Relaxed structures: Ba2BiTaO6

In Ba2BiTaO6, one Ba atom in 6 was replaced by Cs or Lu. All runs used one cell of 30 atoms, in which the atoms and the lattice relaxed.

Ba2BiTaO6 (C2/m), relaxed in PBEsol (our DFT code):
{"group": "C2/m", "cell": {"a": 10.387, "b": 6.008, "c": 6.086, "beta": 125.2}, "sites": [["Ba", "4i", 0.2486, 0, 0.7418], ["Bi", "2a", 0, 0, 0], ["O", "4i", 0.2285, 0.5, 0.8009], ["O", "8j", 0.0402, 0.267, 0.3132], ["Ta", "2d", 0, 0.5, 0.5]]}

Ba2BiTaO6 (C2/m), relaxed in r2SCAN-L (VASP):
{"group": "C2/m", "cell": {"a": 10.466, "b": 6.05, "c": 6.119, "beta": 125.26}, "sites": [["Ba", "4i", 0.2488, 0, 0.7434], ["Bi", "2a", 0, 0, 0], ["O", "4i", 0.2288, 0.5, 0.7967], ["O", "8j", 0.0372, 0.2673, 0.3098], ["Ta", "2d", 0, 0.5, 0.5]]}

Cs substituting for Ba in Ba2BiTaO6 (C2/m), 1 in 6, relaxed in PBEsol (our DFT code):
30
Lattice="-3.4957 0 4.9265 6.9427 0 4.9692 -5.2192 9.0142 -0.0214" pbc="T T T"
O -0.848 1.764 1.283
Ba -3.511 5.991 1.273
O -0.804 4.511 1.491
Ta -1.789 3.039 2.452
O -2.821 1.626 3.352
O -2.85 4.434 3.448
O 2.748 1.47 3.577
O -2.471 7.544 3.555
Cs 0.023 0 3.665
Ba -0.028 6.019 3.714
O -5.644 5.915 3.829
O -0.425 3.099 3.85
O 5.029 0 3.953
Bi -3.5 6.029 4.945
Bi 1.72 2.986 4.967
O 3.687 3.204 6.004
O -1.532 5.81 5.983
O -1.395 0 6.207
Ba 3.488 0 6.169
Ba -1.788 3.023 6.22
O 0.875 7.25 6.231
O 0.919 4.503 6.439
O 1.129 1.383 6.476
O -4.09 7.632 6.455
Ta 0.06 0 7.437
Ta -0.066 5.975 7.4
O -1.098 7.388 8.3
O -1.127 4.58 8.396
Ba 1.695 2.995 8.662
Bi 3.465 0 9.859

Cs substituting for Ba in Ba2BiTaO6 (C2/m), 1 in 6, relaxed in r2SCAN (VASP):
30
Lattice="-3.5139 0 4.9441 7.0213 0 5.0171 -5.2676 9.0642 -0.0365" pbc="T T T"
O -0.913 1.76 1.267
Ba -3.528 6.044 1.259
O -0.852 4.525 1.44
Ta -1.8 3.057 2.458
O -2.825 1.656 3.393
O -2.824 4.476 3.476
O -2.442 7.603 3.621
Cs 0.031 0 3.694
O 2.826 1.461 3.657
Ba -0.014 6.029 3.738
O -0.395 3.115 3.805
O -5.663 5.949 3.768
O 5.144 0 3.951
Bi 1.769 2.999 5.007
Bi -3.499 6.065 4.97
O 3.689 3.225 6.087
O -1.579 5.839 6.051
Ba 3.546 0 6.211
Ba -1.774 3.021 6.24
O 0.841 7.304 6.248
O -1.384 0 6.296
O 0.901 4.539 6.42
O 1.13 1.4 6.511
O -4.137 7.664 6.474
Ta -0.046 6.008 7.439
Ta 0.092 0 7.49
O -1.072 7.408 8.374
O -1.071 4.588 8.456
Ba 1.739 3.035 8.718
Bi 3.508 0 9.915

Cs substituting for Ba in Ba2BiTaO6 (C2/m), 1 in 6, relaxed in HSE06 (our DFT code):
30
Lattice="-3.4976 0 4.9233 7.0513 0 5.0403 -5.2745 9.0273 -0.0585" pbc="T T T"
O -0.941 1.762 1.244
Ba -3.504 6.026 1.264
O -0.876 4.522 1.427
Ta -1.791 3.044 2.455
O -2.838 1.65 3.356
O -2.832 4.462 3.454
O -2.405 7.574 3.624
Cs 0.06 0 3.686
O 2.87 1.454 3.683
O -5.685 5.94 3.717
Ba 0.01 5.996 3.738
O -0.411 3.088 3.776
O 5.195 0 3.97
Bi 1.826 2.991 5.031
Bi -3.448 6.036 4.973
O -1.583 5.788 6.027
O 3.691 3.239 6.086
Ba 3.586 0 6.217
Ba -1.727 3.001 6.245
O 0.835 7.265 6.226
O -1.313 0 6.305
O 0.901 4.505 6.409
O 1.181 1.398 6.514
O -4.094 7.629 6.456
Ta -0.014 5.983 7.437
Ta 0.142 0 7.487
O -1.061 7.377 8.338
O -1.055 4.565 8.436
Ba 1.787 3.031 8.719
Bi 3.537 0 9.893

Lu substituting for Ba in Ba2BiTaO6 (C2/m), 1 in 6, relaxed in PBEsol (our DFT code):
30
Lattice="-3.4551 0 4.8686 6.9975 0 5.0004 -5.2263 9.0586 -0.0659" pbc="T T T"
Ba -3.498 5.867 1.133
O -0.698 4.366 1.28
O -0.877 1.449 1.857
Ta -1.702 3.097 2.487
O -3.282 7.77 2.93
O 1.944 1.289 2.996
Lu 0.183 0 3.141
O -2.57 4.683 3.392
Ba 0.057 6.005 3.729
O -2.749 2.024 3.811
O -0.207 3.333 3.844
O -5.433 5.726 3.779
O 4.364 0 4.095
Bi -3.515 6.155 4.787
Bi -2.928 0 4.865
Bi 1.712 2.904 4.853
O -0.752 0 5.081
Ba -1.727 3.192 6.068
O -1.363 6.063 6.1
O 3.863 2.996 6.166
O 1.073 4.693 6.214
Ba 3.658 0 6.459
O -4.168 7.582 6.604
O 1.059 1.476 6.67
O 0.894 7.609 6.792
Ta 0.008 0 7.326
Ta 0.069 5.961 7.421
O -0.798 4.375 8.327
Ba 1.828 3.053 8.663
O -0.978 7.034 8.746

Lu substituting for Ba in Ba2BiTaO6 (C2/m), 1 in 6, relaxed in r2SCAN (VASP):
30
Lattice="-3.4756 0 4.904 7.067 0 5.0567 -5.2713 9.1167 -0.0763" pbc="T T T"
Ba -3.529 5.89 1.142
O -0.723 4.408 1.29
O -0.884 1.486 1.879
Ta -1.714 3.124 2.511
O -3.301 7.823 2.937
O 1.97 1.294 3.013
Lu 0.19 0 3.133
O -2.558 4.724 3.449
O -5.445 5.746 3.788
Ba 0.056 6.077 3.765
O -2.737 2.057 3.863
O -0.173 3.371 3.864
O 4.398 0 4.121
Bi -3.561 6.176 4.805
Bi -2.905 0 4.858
Bi 1.71 2.94 4.881
O -0.751 0 5.09
Ba -1.733 3.226 6.122
O -1.368 6.098 6.205
O 3.903 3.019 6.282
O 1.073 4.708 6.27
Ba 3.666 0 6.494
O -4.205 7.645 6.64
O 1.066 1.472 6.716
O 0.911 7.631 6.859
Ta 0.019 0 7.385
Ta 0.082 5.993 7.491
O -0.763 4.392 8.429
Ba 1.852 3.04 8.745
O -0.941 7.059 8.843

Lu substituting for Ba in Ba2BiTaO6 (C2/m), 1 in 6, relaxed in r2SCAN-L (VASP):
30
Lattice="-3.4773 0 4.9032 7.066 0 5.0526 -5.2717 9.1235 -0.0747" pbc="T T T"
Ba -3.53 5.896 1.143
O -0.717 4.403 1.285
O -0.889 1.477 1.882
Ta -1.715 3.126 2.511
O -3.302 7.828 2.934
O 1.97 1.296 3.008
Lu 0.191 0 3.143
O -2.561 4.733 3.435
O -5.454 5.751 3.791
Ba 0.052 6.079 3.766
O -2.749 2.064 3.867
O -0.182 3.373 3.865
O 4.402 0 4.12
Bi -3.559 6.183 4.809
Bi -2.914 0 4.862
Bi 1.713 2.94 4.883
O -0.744 0 5.106
Ba -1.736 3.227 6.12
O -1.372 6.106 6.19
O 3.9 3.018 6.265
O 1.077 4.72 6.263
Ba 3.67 0 6.491
O -4.194 7.647 6.641
O 1.078 1.477 6.716
O 0.905 7.647 6.86
Ta 0.016 0 7.375
Ta 0.079 5.998 7.489
O -0.767 4.391 8.413
Ba 1.847 3.045 8.743
O -0.955 7.06 8.845

Lu substituting for Ba in Ba2BiTaO6 (C2/m), 1 in 6, relaxed in HSE06 (our DFT code):
30
Lattice="-3.4699 0 4.9022 7.0848 0 5.0756 -5.2774 9.1092 -0.0867" pbc="T T T"
Ba -3.542 5.88 1.139
O -0.713 4.408 1.3
O -0.874 1.506 1.906
Ta -1.715 3.123 2.51
O -3.298 7.815 2.916
O 1.979 1.295 3.003
Lu 0.21 0 3.115
O -2.553 4.734 3.452
O -5.441 5.712 3.796
Ba 0.051 6.087 3.756
O -2.727 2.071 3.871
O -0.164 3.397 3.883
O 4.385 0 4.14
Bi -2.853 0 4.82
Bi -3.584 6.139 4.784
Bi 1.693 2.971 4.871
O -0.748 0 5.058
Ba -1.734 3.229 6.128
O -1.335 6.085 6.228
O 3.942 3.024 6.315
O 1.095 4.701 6.289
Ba 3.66 0 6.494
O -4.194 7.656 6.643
O 1.084 1.454 6.73
O 0.933 7.604 6.895
Ta 0.038 0 7.404
Ta 0.092 5.986 7.499
O -0.745 4.375 8.441
Ba 1.859 3.022 8.745
O -0.919 7.039 8.86
